Orthorhombic BAl3PSbAs2 from first principles

This crystal was modelled from GaAl3PSb3 (Amm2; itself made from AlSb by substitution) by replacing 66.7% of the Sb by As in an ordered pattern, then replacing Ga by B.

How was it computed?
The geometry is from PBE (VASP, 520 eV cutoff) under symmetry constraints. Single-point runs followed with the hybrid HSE06@PBE (GPAW). Values from the machine-learned potential PET-OMat-S follow a separate relaxation.

Computing times, on virtual CPUs of a shared server
Method | k-points | One run
PBE (VASP) | 6×4×4 | not given
HSE06@PBE (GPAW) | 3×2×2 | 29 s on 2 CPUs
PET-OMat-S | n/a | under 1 s on 1 CPU
One run is the wall time to compute the 8-atom cell from scratch, at fixed geometry with those k-points, plus any analysis of its bands, orbitals and charges, which differs between methods.

The formation energy's elemental references include orthorhombic P.

What does the calculation predict?
Property | Method and value
Band gap (eV) | PBE gives 0.91, HSE06@PBE gives 1.58
Formation energy (eV/atom) | PBE gives −0.233, PET-OMat-S gives −0.238
Volume per atom (Å³) | PBE gives 21.75, PET-OMat-S gives 21.73
Bulk modulus (GPa) | PET-OMat-S gives 74
Harmonic-mean hole mass (m_e) | PBE gives 0.21

In PBE the gap is direct; the valence edge is mainly As p and Sb p; the conduction edge is mainly B s and As s.

What is known of its stability?
At 0 K, PET-OMat-S finds no imaginary vibration in a supercell of 64 atoms.

Where are the atoms?
Orthorhombic, Amm2 (No. 38), with a = 3.927 Å, b = 7.886 Å, c = 11.238 Å
Al 2a (0, 0, 0.0025), 4e (1/2, 0.232, 0.2526)
P 2b (1/2, 0, 0.1214)
B 2a (0, 0, 0.4919)
As 4d (0, 0.226, 0.3853)
Sb 2b (1/2, 0, 0.6085)

B has 2 As at 2.15 and 2 Sb at 2.36 Å.